Computed properties of TlTaO2S (P4/mmm)

TlTaO2S was built from KTaO2S (P4/mmm; itself made from KTaO3 by substitution) by replacing K by Tl.

Method
The geometry is from PBE (VASP, 520 eV cutoff) under symmetry constraints. Values from the machine-learned potential MACE-MPA-0 follow a separate relaxation.

Computing times, on virtual CPUs of a shared server
Method | k-points | One run
PBE (VASP) | 9×9×7 | 70 s on 1 CPU
r2SCAN+rVV10 (VASP) | 9×9×7 | 3.3 min on 2 CPUs
MACE-MPA-0 | n/a | under 1 s on 1 CPU
One run is the wall time to compute the 5-atom cell from scratch, at fixed geometry with those k-points, plus any analysis of its bands, orbitals and charges, which differs between methods.

A machine-learned potential finds that this structure, once disturbed, distorts and gains at least 127 meV per atom. The density of states is a broadened average over interpolated bands, and can be 20% or more from the value at the Fermi level itself. The formation energy's elemental references include the S8 molecule.

Properties
Method | Formation energy (eV/atom) | Volume per atom (Å³) | Bulk modulus (GPa) | Density of states at E_F (states/eV per atom)
PBE | −1.620 | 16.49 | n/a | 0.21
MACE-MPA-0 | −1.790 | 16.72 | 123 | n/a

It has no band gap in PBE, and the states at the Fermi level are mainly Ta d and S p.

Stability
At 0 K, MACE-MPA-0 finds it unstable, with imaginary vibration at the zone centre (down to 114i cm⁻¹).

Structure
The crystal is tetragonal, P4/mmm (No. 123), with a = 4.050 Å, c = 5.026 Å. Its sites are O 2f (0, 1/2, 0); S 1b (0, 0, 1/2); Tl 1d (1/2, 1/2, 1/2); Ta 1a (0, 0, 0).